Relaxed structures: MgNi2Ga

In MgNi2Ga, every Mg atom was replaced by Zn, Cd or In. Each began in the structure of MgNi2Ga, and the atoms and the lattice relaxed within its symmetry.

MgNi2Ga (P4/mmm), relaxed in vdW-DF2 (VASP):
{"group": "P4/mmm", "cell": {"a": 3.092, "c": 5.893}, "sites": [["Ga", "1b", 0, 0, 0.5], ["Mg", "1a", 0, 0, 0], ["Ni", "2h", 0.5, 0.5, 0.27]]}

MgNi2Ga (P4/mmm), relaxed in WC (GPAW):
{"group": "P4/mmm", "cell": {"a": 2.934, "c": 5.983}, "sites": [["Ga", "1b", 0, 0, 0.5], ["Mg", "1a", 0, 0, 0], ["Ni", "2h", 0.5, 0.5, 0.2773]]}

MgNi2Ga (P4/mmm), relaxed in HSE06 (our DFT code):
{"group": "P4/mmm", "cell": {"a": 2.883, "c": 6.207}, "sites": [["Ga", "1b", 0, 0, 0.5], ["Mg", "1a", 0, 0, 0], ["Ni", "2h", 0.5, 0.5, 0.2777]]}

ZnNi2Ga (P4/mmm), relaxed in r2SCAN (our DFT code):
{"group": "P4/mmm", "cell": {"a": 2.861, "c": 5.742}, "sites": [["Ga", "1b", 0, 0, 0.5], ["Ni", "2h", 0.5, 0.5, 0.256], ["Zn", "1a", 0, 0, 0]]}

ZnNi2Ga (P4/mmm), relaxed in WC (GPAW):
{"group": "P4/mmm", "cell": {"a": 2.874, "c": 5.706}, "sites": [["Ga", "1b", 0, 0, 0.5], ["Ni", "2h", 0.5, 0.5, 0.2545], ["Zn", "1a", 0, 0, 0]]}

ZnNi2Ga (P4/mmm), relaxed in r2SCAN+rVV10 (our DFT code):
{"group": "P4/mmm", "cell": {"a": 2.852, "c": 5.712}, "sites": [["Ga", "1b", 0, 0, 0.5], ["Ni", "2h", 0.5, 0.5, 0.2555], ["Zn", "1a", 0, 0, 0]]}

ZnNi2Ga (P4/mmm), relaxed in HSE06 (our DFT code) (doubtful: it relaxed to a cell whose proportions differ from the given one's by over 8%):
{"group": "P4/mmm", "cell": {"a": 2.769, "c": 6.226}, "sites": [["Ga", "1b", 0, 0, 0.5], ["Ni", "2h", 0.5, 0.5, 0.2591], ["Zn", "1a", 0, 0, 0]]}

CdNi2Ga (P4/mmm), relaxed in PBEsol (our DFT code):
{"group": "P4/mmm", "cell": {"a": 2.86, "c": 6.427}, "sites": [["Cd", "1a", 0, 0, 0], ["Ga", "1b", 0, 0, 0.5], ["Ni", "2h", 0.5, 0.5, 0.2869]]}

CdNi2Ga (P4/mmm), relaxed in WC (GPAW):
{"group": "P4/mmm", "cell": {"a": 2.871, "c": 6.426}, "sites": [["Cd", "1a", 0, 0, 0], ["Ga", "1b", 0, 0, 0.5], ["Ni", "2h", 0.5, 0.5, 0.2855]]}

CdNi2Ga (P4/mmm), relaxed in r2SCAN+rVV10 (our DFT code):
{"group": "P4/mmm", "cell": {"a": 2.853, "c": 6.458}, "sites": [["Cd", "1a", 0, 0, 0], ["Ga", "1b", 0, 0, 0.5], ["Ni", "2h", 0.5, 0.5, 0.2872]]}

CdNi2Ga (P4/mmm), relaxed in HSE06 (our DFT code):
{"group": "P4/mmm", "cell": {"a": 2.874, "c": 6.507}, "sites": [["Cd", "1a", 0, 0, 0], ["Ga", "1b", 0, 0, 0.5], ["Ni", "2h", 0.5, 0.5, 0.2889]]}

InNi2Ga (P4/mmm), relaxed in PBEsol (our DFT code):
{"group": "P4/mmm", "cell": {"a": 2.932, "c": 6.241}, "sites": [["Ga", "1b", 0, 0, 0.5], ["In", "1a", 0, 0, 0], ["Ni", "2h", 0.5, 0.5, 0.2853]]}

InNi2Ga (P4/mmm), relaxed in vdW-DF2 (VASP):
{"group": "P4/mmm", "cell": {"a": 3.075, "c": 6.544}, "sites": [["Ga", "1b", 0, 0, 0.5], ["In", "1a", 0, 0, 0], ["Ni", "2h", 0.5, 0.5, 0.2897]]}

InNi2Ga (P4/mmm), relaxed in WC (GPAW):
{"group": "P4/mmm", "cell": {"a": 2.941, "c": 6.242}, "sites": [["Ga", "1b", 0, 0, 0.5], ["In", "1a", 0, 0, 0], ["Ni", "2h", 0.5, 0.5, 0.2839]]}

InNi2Ga (P4/mmm), relaxed in r2SCAN+rVV10 (our DFT code):
{"group": "P4/mmm", "cell": {"a": 2.929, "c": 6.24}, "sites": [["Ga", "1b", 0, 0, 0.5], ["In", "1a", 0, 0, 0], ["Ni", "2h", 0.5, 0.5, 0.285]]}

InNi2Ga (P4/mmm), relaxed in HSE06 (our DFT code):
{"group": "P4/mmm", "cell": {"a": 2.94, "c": 6.283}, "sites": [["Ga", "1b", 0, 0, 0.5], ["In", "1a", 0, 0, 0], ["Ni", "2h", 0.5, 0.5, 0.2845]]}

CdNi2Ga (P4/mmm), held on the lattice of MgNi2Ga, relaxed in r2SCAN (our DFT code):
{"group": "P4/mmm", "cell": {"a": 2.928, "c": 5.986}, "sites": [["Cd", "1a", 0, 0, 0], ["Ga", "1b", 0, 0, 0.5], ["Ni", "2h", 0.5, 0.5, 0.2842]]}

CdNi2Ga (P4/mmm), held on the lattice of MgNi2Ga, relaxed in PBEsol (our DFT code):
{"group": "P4/mmm", "cell": {"a": 2.92, "c": 5.991}, "sites": [["Cd", "1a", 0, 0, 0], ["Ga", "1b", 0, 0, 0.5], ["Ni", "2h", 0.5, 0.5, 0.2837]]}

CdNi2Ga (P4/mmm), held on the lattice of MgNi2Ga, relaxed in WC (GPAW):
{"group": "P4/mmm", "cell": {"a": 2.934, "c": 5.983}, "sites": [["Cd", "1a", 0, 0, 0], ["Ga", "1b", 0, 0, 0.5], ["Ni", "2h", 0.5, 0.5, 0.2823]]}

CdNi2Ga (P4/mmm), held on the lattice of MgNi2Ga, relaxed in r2SCAN+rVV10 (our DFT code):
{"group": "P4/mmm", "cell": {"a": 2.919, "c": 5.963}, "sites": [["Cd", "1a", 0, 0, 0], ["Ga", "1b", 0, 0, 0.5], ["Ni", "2h", 0.5, 0.5, 0.2835]]}

CdNi2Ga (P4/mmm), held on the lattice of MgNi2Ga, relaxed in HSE06 (our DFT code):
{"group": "P4/mmm", "cell": {"a": 2.883, "c": 6.208}, "sites": [["Cd", "1a", 0, 0, 0], ["Ga", "1b", 0, 0, 0.5], ["Ni", "2h", 0.5, 0.5, 0.2862]]}
